Relaxed structures: MoReTe4

In MoReTe4 at 3 GPa, every Mo atom was replaced by Ti, V, Sn or W. Each began in the structure of MoReTe4, and the atoms and the lattice relaxed at 3 GPa within its symmetry.

TiReTe4 (P-6m2), at 3 GPa, spin-polarized, relaxed in rVV10:
{"group": "P-6m2", "cell": {"a": 3.685, "c": 13.175}, "sites": [["Re", "1d", "1/3", "2/3", 0.5], ["Te", "2h", "1/3", "2/3", 0.1357], ["Te", "2i", "2/3", "1/3", 0.3704], ["Ti", "1e", "2/3", "1/3", 0]]}

VReTe4 (P-6m2), at 3 GPa, spin-polarized, relaxed in rVV10:
{"group": "P-6m2", "cell": {"a": 3.619, "c": 13.147}, "sites": [["Re", "1d", "1/3", "2/3", 0.5], ["Te", "2h", "1/3", "2/3", 0.1313], ["Te", "2i", "2/3", "1/3", 0.3677], ["V", "1e", "2/3", "1/3", 0]]}

SnReTe4 (P-6m2), at 3 GPa, spin-polarized, relaxed in rVV10:
{"group": "P-6m2", "cell": {"a": 3.673, "c": 14.203}, "sites": [["Re", "1d", "1/3", "2/3", 0.5], ["Sn", "1e", "2/3", "1/3", 0], ["Te", "2h", "1/3", "2/3", 0.1616], ["Te", "2i", "2/3", "1/3", 0.3792]]}

WReTe4 (P-6m2), at 3 GPa, relaxed in rVV10:
{"group": "P-6m2", "cell": {"a": 3.599, "c": 13.461}, "sites": [["Re", "1d", "1/3", "2/3", 0.5], ["Te", "2h", "1/3", "2/3", 0.135], ["Te", "2i", "2/3", "1/3", 0.3706], ["W", "1e", "2/3", "1/3", 0]]}
